Relaxed structures: AlGaAs2

One point defect at a time was put into AlGaAs2: Ga vacancy; As-on-Al antisite. The perfect cell has 28 atoms. Its lattice was held, and the atoms relaxed.

A neutral Ga vacancy in AlGaAs2 (R3m), 28-atom cell, spin-polarized, relaxed in PBE (VASP):
{"group": "R3", "cell": {"a": 10.742, "c": 19.879}, "sites": [["Al", "3a", 0, 0, 0.6262], ["Al", "9b", 0.0469, 0.8105, 0.2894], ["Al", "9b", 0.144, 0.4305, 0.6267], ["As", "3a", 0, 0, 0.0026], ["As", "3a", 0, 0, 0.5009], ["As", "9b", 0.042, 0.8271, 0.1639], ["As", "9b", 0.0467, 0.8081, 0.6661], ["As", "9b", 0.143, 0.4292, 0.0001], ["As", "9b", 0.1434, 0.4278, 0.5003], ["Ga", "9b", 0.0507, 0.8049, 0.7923], ["Ga", "9b", 0.1445, 0.4217, 0.1262]]}

A neutral As-on-Al antisite in AlGaAs2 (R3m), 28-atom cell, relaxed in PBE (VASP):
{"group": "R3", "cell": {"a": 10.742, "c": 19.879}, "sites": [["Al", "9b", 0.0446, 0.8097, 0.0066], ["Al", "9b", 0.1425, 0.4319, 0.3388], ["As", "3a", 0, 0, 0.2096], ["As", "3a", 0, 0, 0.3403], ["As", "3a", 0, 0, 0.714], ["As", "9b", 0.0481, 0.8105, 0.882], ["As", "9b", 0.0518, 0.7982, 0.3822], ["As", "9b", 0.1409, 0.4293, 0.7136], ["As", "9b", 0.1436, 0.429, 0.2142], ["Ga", "3a", 0, 0, 0.8391], ["Ga", "9b", 0.0484, 0.8085, 0.5064], ["Ga", "9b", 0.1409, 0.426, 0.8386]]}
